Relaxed structures: Cu3NiTe4

In Cu3NiTe4, one Te atom in 16 was replaced by P, Se or Bi. All runs used one cell of 32 atoms, in which the atoms and the lattice relaxed.

Cu3NiTe4 (P-43m), relaxed in r2SCAN:
{"group": "P-43m", "cell": {"a": 5.773}, "sites": [["Cu", "3c", 0, 0.5, 0.5], ["Ni", "1b", 0.5, 0.5, 0.5], ["Te", "4e", 0.2432, 0.2432, 0.7568]]}

P substituting for Te in Cu3NiTe4 (P-43m), 1 in 16, relaxed in r2SCAN:
{"group": "R3m", "cell": {"a": 16.107, "c": 10.108}, "sites": [["Cu", "9b", 0.0774, 0.1548, 0.1651], ["Cu", "9b", 0.1656, 0.0828, 0.8319], ["Cu", "18c", 0.0834, 0.4138, 0.169], ["Ni", "3a", 0, 0, 0.9957], ["Ni", "9b", 0.1683, 0.3366, 0.3366], ["P", "3a", 0, 0, 0.21], ["Te", "9b", 0.0005, 0.5002, 0.2566], ["Te", "9b", 0.0879, 0.1757, 0.9154], ["Te", "9b", 0.1575, 0.0787, 0.5832], ["Te", "18c", 0.0907, 0.4189, 0.9191]]}

P substituting for Te in Cu3NiTe4 (P-43m), 1 in 16, relaxed in PBEsol:
{"group": "R3m", "cell": {"a": 15.753, "c": 9.826}, "sites": [["Cu", "9b", 0.0831, 0.1663, 0.1683], ["Cu", "9b", 0.1567, 0.0784, 0.834], ["Cu", "18c", 0.0022, 0.2527, 0.4974], ["Ni", "3a", 0, 0, 0.0054], ["Ni", "9b", 0.0024, 0.5012, 0.9968], ["P", "3a", 0, 0, 0.783], ["Te", "9b", 0.076, 0.152, 0.4211], ["Te", "9b", 0.167, 0.334, 0.0654], ["Te", "9b", 0.1814, 0.0907, 0.0881], ["Te", "18c", 0.0116, 0.2515, 0.7511]]}

P substituting for Te in Cu3NiTe4 (P-43m), 1 in 16, relaxed in HSE06 (doubtful: the cells may differ in a second way, such as a distortion that only some of them made, so their differences needn't come from the stated change):
{"group": "R3m", "cell": {"a": 16.071, "c": 10.903}, "sites": [["Cu", "9b", 0.0766, 0.1531, 0.1598], ["Cu", "9b", 0.1609, 0.0805, 0.8235], ["Cu", "18c", 0.0134, 0.2623, 0.4969], ["Ni", "3a", 0, 0, 0.0017], ["Ni", "9b", 0.1709, 0.3417, 0.3598], ["P", "3a", 0, 0, 0.8098], ["Te", "9b", 0.0833, 0.1666, 0.3952], ["Te", "9b", 0.167, 0.3339, 0.1343], ["Te", "9b", 0.1755, 0.0877, 0.0607], ["Te", "18c", 0.0157, 0.2514, 0.7345]]}

Se substituting for Te in Cu3NiTe4 (P-43m), 1 in 16, relaxed in r2SCAN:
{"group": "R3m", "cell": {"a": 16.238, "c": 10.0}, "sites": [["Cu", "9b", 0.08, 0.16, 0.1684], ["Cu", "9b", 0.1667, 0.0834, 0.8337], ["Cu", "18c", 0.0833, 0.4158, 0.1667], ["Ni", "3a", 0, 0, 0.9997], ["Ni", "9b", 0.167, 0.3339, 0.3346], ["Se", "3a", 0, 0, 0.2362], ["Te", "9b", 0.0008, 0.5004, 0.2583], ["Te", "9b", 0.0864, 0.1728, 0.9149], ["Te", "9b", 0.1606, 0.0803, 0.5821], ["Te", "18c", 0.0873, 0.416, 0.9146]]}

Se substituting for Te in Cu3NiTe4 (P-43m), 1 in 16, relaxed in PBEsol:
{"group": "R3m", "cell": {"a": 15.859, "c": 9.759}, "sites": [["Cu", "9b", 0.0832, 0.1663, 0.1657], ["Cu", "9b", 0.1606, 0.0803, 0.8312], ["Cu", "18c", 0.0003, 0.2503, 0.5004], ["Ni", "3a", 0, 0, 0.0001], ["Ni", "9b", 0.0001, 0.5001, 0.9989], ["Se", "3a", 0, 0, 0.7562], ["Te", "9b", 0.0775, 0.1551, 0.4204], ["Te", "9b", 0.167, 0.3339, 0.0654], ["Te", "9b", 0.1794, 0.0897, 0.0876], ["Te", "18c", 0.0108, 0.2542, 0.7557]]}

Se substituting for Te in Cu3NiTe4 (P-43m), 1 in 16, relaxed in HSE06 (doubtful: the cells may differ in a second way, such as a distortion that only some of them made, so their differences needn't come from the stated change):
{"group": "R3m", "cell": {"a": 16.212, "c": 10.876}, "sites": [["Cu", "9b", 0.0832, 0.1663, 0.1808], ["Cu", "9b", 0.153, 0.0765, 0.8444], ["Cu", "18c", 0.0852, 0.4063, 0.1685], ["Ni", "3a", 0, 0, 0.9856], ["Ni", "9b", 0.0097, 0.5049, 0.9726], ["Se", "3a", 0, 0, 0.196], ["Te", "9b", 0.0877, 0.1753, 0.9391], ["Te", "9b", 0.1673, 0.3346, 0.5313], ["Te", "9b", 0.1696, 0.0848, 0.6062], ["Te", "18c", 0.0942, 0.4129, 0.9307]]}

Bi substituting for Te in Cu3NiTe4 (P-43m), 1 in 16, relaxed in r2SCAN:
{"group": "R3m", "cell": {"a": 16.211, "c": 10.128}, "sites": [["Bi", "3a", 0, 0, 0.7478], ["Cu", "9b", 0.083, 0.1659, 0.1702], ["Cu", "9b", 0.1754, 0.0877, 0.8404], ["Cu", "18c", 0.0032, 0.2533, 0.4957], ["Ni", "3a", 0, 0, 0.0087], ["Ni", "9b", 0.0024, 0.5012, 0.0007], ["Te", "9b", 0.0001, 0.5001, 0.7479], ["Te", "9b", 0.0791, 0.1582, 0.4192], ["Te", "9b", 0.1728, 0.0864, 0.0868], ["Te", "18c", 0.0078, 0.2512, 0.7457]]}

Bi substituting for Te in Cu3NiTe4 (P-43m), 1 in 16, relaxed in PBEsol:
{"group": "R3m", "cell": {"a": 15.858, "c": 9.829}, "sites": [["Bi", "3a", 0, 0, 0.7273], ["Cu", "9b", 0.0839, 0.1678, 0.1718], ["Cu", "9b", 0.1731, 0.0866, 0.8394], ["Cu", "18c", 0.0026, 0.2539, 0.4961], ["Ni", "3a", 0, 0, 0.004], ["Ni", "9b", 0.001, 0.5005, 0], ["Te", "9b", 0.0768, 0.1536, 0.4252], ["Te", "9b", 0.1668, 0.3336, 0.0695], ["Te", "9b", 0.1765, 0.0882, 0.0911], ["Te", "18c", 0.014, 0.2539, 0.7501]]}
